Relaxed structures: TiCo3

In TiCo3, one Ti atom in 8 was replaced by Mo or Ta. All runs used one cell of 32 atoms, in which the atoms and the lattice relaxed.

Mo substituting for Ti in TiCo3 (Pm-3m), 1 in 8, spin-polarized, relaxed in PBEsol (VASP):
{"group": "Pm-3m", "cell": {"a": 7.046}, "sites": [["Co", "12i", 0, 0.2493, 0.2493], ["Co", "12j", 0.2498, 0.2498, 0.5], ["Mo", "1a", 0, 0, 0], ["Ti", "1b", 0.5, 0.5, 0.5], ["Ti", "3c", 0, 0.5, 0.5], ["Ti", "3d", 0, 0, 0.5]]}
